Relaxed structures: RuCoNiSi6

Shear strain was applied to RuCoNiSi6 between [0001] and [1-100]. The strain is the decrease of the right angle between them, in hundredths of a radian. Only the atoms relaxed in the strained cells.

RuCoNiSi6 (P3m1), +2.25% shear strain between [0001] and [1-100], relaxed in PBEsol (VASP):
{"group": "Cm", "cell": {"a": 6.589, "b": 3.804, "c": 9.6, "beta": 91.29}, "sites": [["Co", "2a", 0.0007, 0, 0.009], ["Ni", "2a", 0.1665, 0.5, 0.3253], ["Ru", "2a", 0.3329, 0, 0.6645], ["Si", "2a", 0.0013, 0, 0.7729], ["Si", "2a", 0.1641, 0.5, 0.5684], ["Si", "2a", 0.169, 0.5, 0.0805], ["Si", "2a", 0.3326, 0, 0.9254], ["Si", "2a", 0.3342, 0, 0.4098], ["Si", "2a", 0.4987, 0.5, 0.2442]]}

RuCoNiSi6 (P3m1), +4.5% shear strain between [0001] and [1-100], relaxed in PBEsol (VASP):
{"group": "Cm", "cell": {"a": 6.59, "b": 3.804, "c": 9.601, "beta": 92.58}, "sites": [["Co", "2a", 0.0012, 0, 0.009], ["Ni", "2a", 0.1665, 0.5, 0.3252], ["Ru", "2a", 0.3325, 0, 0.6645], ["Si", "2a", 0.0024, 0, 0.7726], ["Si", "2a", 0.162, 0.5, 0.5688], ["Si", "2a", 0.1709, 0.5, 0.0802], ["Si", "2a", 0.332, 0, 0.9254], ["Si", "2a", 0.3349, 0, 0.4097], ["Si", "2a", 0.4976, 0.5, 0.2445]]}

RuCoNiSi6 (P3m1), +6.75% shear strain between [0001] and [1-100], relaxed in PBEsol (VASP):
{"group": "Cm", "cell": {"a": 6.592, "b": 3.804, "c": 9.604, "beta": 93.87}, "sites": [["Co", "2a", 0.0017, 0, 0.0091], ["Ni", "2a", 0.1664, 0.5, 0.3252], ["Ru", "2a", 0.3322, 0, 0.6644], ["Si", "2a", 0.0033, 0, 0.7724], ["Si", "2a", 0.16, 0.5, 0.5692], ["Si", "2a", 0.1728, 0.5, 0.0799], ["Si", "2a", 0.3314, 0, 0.9255], ["Si", "2a", 0.3355, 0, 0.4095], ["Si", "2a", 0.4966, 0.5, 0.2448]]}
